Relaxed structures: Li2CdSiO4

A uniaxial stress strained Li2CdSiO4 along [001]. Positive strain is tensile. Indices refer to the conventional cell of the ordered crystal (C2221). The atoms and the rest of the lattice relaxed, so that the only stress is the imposed one.

Li2CdSiO4 (C2221), +0.5% uniaxial strain along [001], relaxed in PBE (VASP):
{"group": "C222_1", "cell": {"a": 7.477, "b": 8.073, "c": 6.421}, "sites": [["Cd", "4b", 0, 0.1806, 0.75], ["Li", "4a", 0.1741, 0.5, 0], ["Li", "4b", 0, 0.1931, 0.25], ["O", "8c", 0.0369, 0.339, 0.4805], ["O", "8c", 0.2036, 0.02, 0.2136], ["Si", "4a", 0.1733, 0.5, 0.5]]}

Li2CdSiO4 (C2221), +1% uniaxial strain along [001], relaxed in PBE (VASP):
{"group": "C222_1", "cell": {"a": 7.467, "b": 8.057, "c": 6.453}, "sites": [["Cd", "4b", 0, 0.1811, 0.75], ["Li", "4a", 0.1745, 0.5, 0], ["Li", "4b", 0, 0.1932, 0.25], ["O", "8c", 0.0366, 0.3386, 0.4805], ["O", "8c", 0.2038, 0.02, 0.2129], ["Si", "4a", 0.1733, 0.5, 0.5]]}

Li2CdSiO4 (C2221), +1.5% uniaxial strain along [001], relaxed in PBE (VASP):
{"group": "C222_1", "cell": {"a": 7.456, "b": 8.041, "c": 6.485}, "sites": [["Cd", "4b", 0, 0.1817, 0.75], ["Li", "4a", 0.1749, 0.5, 0], ["Li", "4b", 0, 0.1933, 0.25], ["O", "8c", 0.0363, 0.3383, 0.4805], ["O", "8c", 0.204, 0.0199, 0.2121], ["Si", "4a", 0.1732, 0.5, 0.5]]}

Li2CdSiO4 (C2221), +1.5% uniaxial strain along [001], other dimensions held, relaxed in PBE (VASP):
{"group": "C222_1", "cell": {"a": 7.488, "b": 8.088, "c": 6.485}, "sites": [["Cd", "4b", 0, 0.1815, 0.75], ["Li", "4a", 0.1739, 0.5, 0], ["Li", "4b", 0, 0.1938, 0.25], ["O", "8c", 0.0373, 0.3389, 0.4813], ["O", "8c", 0.2037, 0.019, 0.2121], ["Si", "4a", 0.1736, 0.5, 0.5]]}
